Computed properties of Cu4Zn2SiGeSe4Te4 (Amm2)

This crystal was derived from Cu2ZnGeS2Te2 (Fmm2) by replacing 50% of the Ge by Si in an ordered pattern, then replacing S by Se.

How was it computed?
Structure relaxed by r2SCAN in the program VASP. Also run on that structure: the hybrid HSE06 (VASP). Relaxed separately: PBEsol (VASP).

Computing times, on virtual CPUs of a shared AMD EPYC server
Method | k-points | One run
r2SCAN (VASP) | 4×4×4 | not given
r2SCAN (GPAW) | 4×4×4 | 23 min on 8 CPUs
PBEsol (VASP) | 4×4×4 | not given
HSE06 (VASP) | 2×2×2 | not given
One run is the wall time to compute the 16-atom cell from scratch, at fixed geometry with those k-points, plus any analysis of its bands, orbitals and charges, which differs between methods.

Spin-orbit coupling is left out of the properties listed below, though the crystal holds Te.

Where are the atoms?
The crystal is orthorhombic (Amm2). Its primitive cell in POSCAR format:
Cu4Zn2SiGeSe4Te4
1.0
0 -4.1239 -5.7563
0 -4.1239 5.7563
-8.1376 0 0
Se Cu Zn Si Ge Te
4 4 2 1 1 4
Direct
0.1012 0.8988 0.7348
0.5962 0.4038 0.2435
0.1012 0.8988 0.2652
0.5962 0.4038 0.7565
0.2396 0.2602 0.7474
0.7398 0.7604 0.2526
0.7398 0.7604 0.7474
0.2396 0.2602 0.2526
0.7166 0.2834 0.5
0.2216 0.7784 0
0.2201 0.7799 0.5
0.7214 0.2786 0
0.5975 0.8902 0.5
0.1087 0.3872 0
0.1098 0.4025 0.5
0.6128 0.8913 0

What does the calculation predict?
Method | Band gap (eV) | Formation energy (eV/atom) | Volume per atom (Å³)
r2SCAN | 0.00 | −0.324 | 24.15
HSE06 | 0.45 | n/a | n/a
PBEsol | 0.00 | −0.228 | 23.70

It has no band gap in r2SCAN.

What is known of its stability?
At 0 K, the machine-learned potential MACE-MPA-0 finds no imaginary vibration at the zone centre.